Relaxed structures: Al4NPAs2

In Al4NPAs2, one N atom in 4 was replaced by C, O or S. All runs used one cell of 32 atoms, in which the atoms and the lattice relaxed.

Al4NPAs2 (Pmm2), relaxed in LDA (CP2K):
{"group": "Pmm2", "cell": {"a": 3.709, "b": 7.52, "c": 5.161}, "sites": [["Al", "1c", 0.5, 0, 0.6734], ["Al", "1d", 0.5, 0.5, 0.7654], ["Al", "2g", 0, 0.2122, 0.2872], ["As", "2h", 0.5, 0.2292, 0.9986], ["N", "1a", 0, 0, 0.4941], ["P", "1b", 0, 0.5, 0.4955]]}

C substituting for N in Al4NPAs2 (Pmm2), 1 in 4, relaxed in r2SCAN (our DFT code):
{"group": "Fmm2", "cell": {"a": 14.673, "b": 15.174, "c": 10.681}, "sites": [["Al", "8c", 0, 0.106, 0.855], ["Al", "8c", 0, 0.1061, 0.3564], ["Al", "8d", 0.1225, 0, 0.1603], ["Al", "8d", 0.1257, 0, 0.6619], ["Al", "16e", 0.125, 0.2492, 0.1172], ["Al", "16e", 0.2492, 0.1059, 0.3545], ["As", "16e", 0.1254, 0.1157, 0.5046], ["As", "16e", 0.1262, 0.1148, 0.0003], ["C", "4a", 0, 0, 0.2509], ["N", "4a", 0, 0, 0.7537], ["N", "8d", 0.249, 0, 0.7534], ["P", "8b", 0.25, 0.25, 0.2533], ["P", "8c", 0, 0.2491, 0.7541]]}

C substituting for N in Al4NPAs2 (Pmm2), 1 in 4, relaxed in PBEsol (our DFT code):
{"group": "Fmm2", "cell": {"a": 14.625, "b": 15.165, "c": 10.671}, "sites": [["Al", "8c", 0, 0.1059, 0.3558], ["Al", "8c", 0, 0.106, 0.8544], ["Al", "8d", 0.1233, 0, 0.1616], ["Al", "8d", 0.1255, 0, 0.6632], ["Al", "16e", 0.1249, 0.249, 0.1169], ["Al", "16e", 0.2489, 0.1059, 0.3539], ["As", "16e", 0.1252, 0.1154, 0.505], ["As", "16e", 0.1263, 0.1142, 0.0003], ["C", "4a", 0, 0, 0.25], ["N", "4a", 0, 0, 0.7528], ["N", "8d", 0.2495, 0, 0.7524], ["P", "8b", 0.25, 0.25, 0.2541], ["P", "8c", 0, 0.2493, 0.755]]}

C substituting for N in Al4NPAs2 (Pmm2), 1 in 4, relaxed in LDA (CP2K):
{"group": "Fmm2", "cell": {"a": 14.532, "b": 15.029, "c": 10.588}, "sites": [["Al", "8c", 0, 0.1059, 0.3561], ["Al", "8c", 0, 0.1061, 0.8549], ["Al", "8d", 0.123, 0, 0.1617], ["Al", "8d", 0.1256, 0, 0.663], ["Al", "16e", 0.125, 0.249, 0.1167], ["Al", "16e", 0.249, 0.106, 0.3544], ["As", "16e", 0.1251, 0.1154, 0.5047], ["As", "16e", 0.1262, 0.1142, 0.0003], ["C", "4a", 0, 0, 0.2505], ["N", "4a", 0, 0, 0.7532], ["N", "8d", 0.2495, 0, 0.7528], ["P", "8b", 0.25, 0.25, 0.2533], ["P", "8c", 0, 0.2494, 0.7543]]}

O substituting for N in Al4NPAs2 (Pmm2), 1 in 4, relaxed in r2SCAN (our DFT code):
32
Lattice="7.6192 0 5.1219 -7.6923 0 5.2303 -0.0365 -7.5709 5.1761" pbc="T T T"
Al -0.028 -1.588 1.462
Al 1.883 -3.773 3.921
Al -1.938 -3.725 3.983
As 5.677 -1.759 5.134
As 1.885 -1.751 5.163
As -5.813 -1.735 5.185
As -1.941 -1.686 5.284
Al -0.064 -5.973 6.638
Al 3.711 -5.946 6.637
Al 3.801 -1.626 6.646
Al -3.855 -5.935 6.7
Al -3.945 -1.615 6.691
Al 0.046 -1.599 6.699
N -0.104 -7.566 7.732
N 3.444 -7.566 7.711
P 3.763 -3.778 7.748
P 7.579 -3.767 7.702
N -3.805 -7.566 7.762
P -3.892 -3.783 7.802
P -0.077 -3.794 7.756
Al -1.962 -7.566 8.692
Al 1.669 -7.566 8.67
Al 4.964 -7.566 8.835
Al 1.846 -3.788 9.097
Al -1.974 -3.836 9.159
As 1.849 -5.81 10.339
As 5.64 -5.802 10.31
As -5.85 -5.826 10.361
As -1.978 -5.875 10.46
Al 0.01 -5.962 11.875
O 0.521 -7.566 12.723
Al 2.062 -7.566 13.812

O substituting for N in Al4NPAs2 (Pmm2), 1 in 4, relaxed in PBEsol (our DFT code):
32
Lattice="7.6263 0 5.0995 -7.6849 0 5.1858 -0.0293 -7.5875 5.1426" pbc="T T T"
Al -0.021 -1.588 1.461
Al 1.886 -3.776 3.896
Al -1.936 -3.713 3.956
As 5.703 -1.768 5.091
As -5.807 -1.734 5.135
As 1.898 -1.746 5.136
As -1.93 -1.673 5.257
Al -0.05 -5.99 6.604
Al 3.714 -5.958 6.602
Al -3.941 -1.62 6.645
Al 3.823 -1.627 6.61
Al -3.832 -5.951 6.653
Al 0.056 -1.603 6.675
N -3.778 -7.583 7.708
N -0.101 -7.583 7.69
N 3.446 -7.583 7.662
P -3.879 -3.792 7.735
P -0.069 -3.811 7.696
P 3.776 -3.785 7.692
P 7.587 -3.767 7.652
Al -1.946 -7.583 8.613
Al 1.672 -7.583 8.604
Al 4.934 -7.583 8.816
Al 1.856 -3.801 9.039
Al -1.965 -3.865 9.098
As 5.673 -5.81 10.234
As -5.836 -5.843 10.277
As 1.869 -5.831 10.278
As -1.96 -5.905 10.4
Al 0.026 -5.975 11.818
O 0.514 -7.583 12.664
Al 2.09 -7.583 13.708

O substituting for N in Al4NPAs2 (Pmm2), 1 in 4, relaxed in LDA (CP2K):
32
Lattice="7.5637 0 5.0691 -7.6229 0 5.1565 -0.0296 -7.5178 5.1128" pbc="T T T"
Al -0.023 -1.572 1.444
Al -1.92 -3.685 3.939
Al 1.87 -3.741 3.88
As -5.759 -1.719 5.107
As 1.875 -1.731 5.109
As 5.65 -1.746 5.062
As -1.918 -1.661 5.225
Al -3.807 -5.895 6.607
Al -0.052 -5.936 6.557
Al 3.684 -5.902 6.56
Al -3.909 -1.607 6.604
Al 0.048 -1.592 6.635
Al 3.786 -1.613 6.563
N -0.1 -7.513 7.642
N 3.42 -7.513 7.618
P 7.525 -3.73 7.616
N -3.749 -7.513 7.659
P -3.849 -3.76 7.699
P -0.068 -3.778 7.66
P 3.744 -3.748 7.655
Al -1.931 -7.513 8.571
Al 1.661 -7.513 8.561
Al 4.931 -7.513 8.729
Al 1.84 -3.767 8.992
Al -1.95 -3.823 9.052
As -5.789 -5.789 10.22
As 1.845 -5.777 10.222
As 5.62 -5.762 10.174
As -1.947 -5.847 10.338
Al 0.019 -5.916 11.748
O 0.516 -7.513 12.588
Al 2.074 -7.513 13.635

S substituting for N in Al4NPAs2 (Pmm2), 1 in 4, relaxed in r2SCAN (our DFT code):
{"group": "Fmm2", "cell": {"a": 15.263, "b": 15.316, "c": 10.489}, "sites": [["Al", "8c", 0, 0.119, 0.3351], ["Al", "8c", 0, 0.1547, 0.8519], ["Al", "8d", 0.1038, 0, 0.1404], ["Al", "8d", 0.1252, 0, 0.6268], ["Al", "16e", 0.1071, 0.2484, 0.1457], ["Al", "16e", 0.2494, 0.1271, 0.3793], ["As", "16e", 0.1148, 0.1283, 0.498], ["As", "16e", 0.1167, 0.1265, 0.0014], ["N", "4a", 0, 0, 0.2454], ["N", "8c", 0, 0.2401, 0.2477], ["P", "8b", 0.25, 0.25, 0.2474], ["P", "8d", 0.2439, 0, 0.2508], ["S", "4a", 0, 0, 0.7565]]}

S substituting for N in Al4NPAs2 (Pmm2), 1 in 4, relaxed in PBEsol (our DFT code):
{"group": "Fmm2", "cell": {"a": 15.258, "b": 15.3, "c": 10.45}, "sites": [["Al", "8c", 0, 0.1188, 0.3335], ["Al", "8c", 0, 0.1548, 0.8508], ["Al", "8d", 0.1037, 0, 0.1408], ["Al", "8d", 0.125, 0, 0.6277], ["Al", "16e", 0.107, 0.248, 0.1462], ["Al", "16e", 0.2489, 0.1273, 0.3796], ["As", "16e", 0.114, 0.1286, 0.4982], ["As", "16e", 0.1167, 0.1262, 0.0009], ["N", "4a", 0, 0, 0.246], ["N", "8c", 0, 0.2394, 0.2479], ["P", "8b", 0.25, 0.25, 0.2464], ["P", "8d", 0.2435, 0, 0.2508], ["S", "4a", 0, 0, 0.7585]]}

S substituting for N in Al4NPAs2 (Pmm2), 1 in 4, relaxed in LDA (CP2K):
{"group": "Fmm2", "cell": {"a": 15.136, "b": 15.181, "c": 10.378}, "sites": [["Al", "8c", 0, 0.1188, 0.334], ["Al", "8c", 0, 0.1547, 0.8508], ["Al", "8d", 0.1037, 0, 0.1403], ["Al", "8d", 0.1251, 0, 0.6272], ["Al", "16e", 0.1071, 0.248, 0.1458], ["Al", "16e", 0.2489, 0.1273, 0.38], ["As", "16e", 0.114, 0.1285, 0.4983], ["As", "16e", 0.1165, 0.1263, 0.0009], ["N", "4a", 0, 0, 0.2457], ["N", "8c", 0, 0.2393, 0.2478], ["P", "8b", 0.25, 0.25, 0.247], ["P", "8d", 0.2435, 0, 0.2511], ["S", "4a", 0, 0, 0.7581]]}
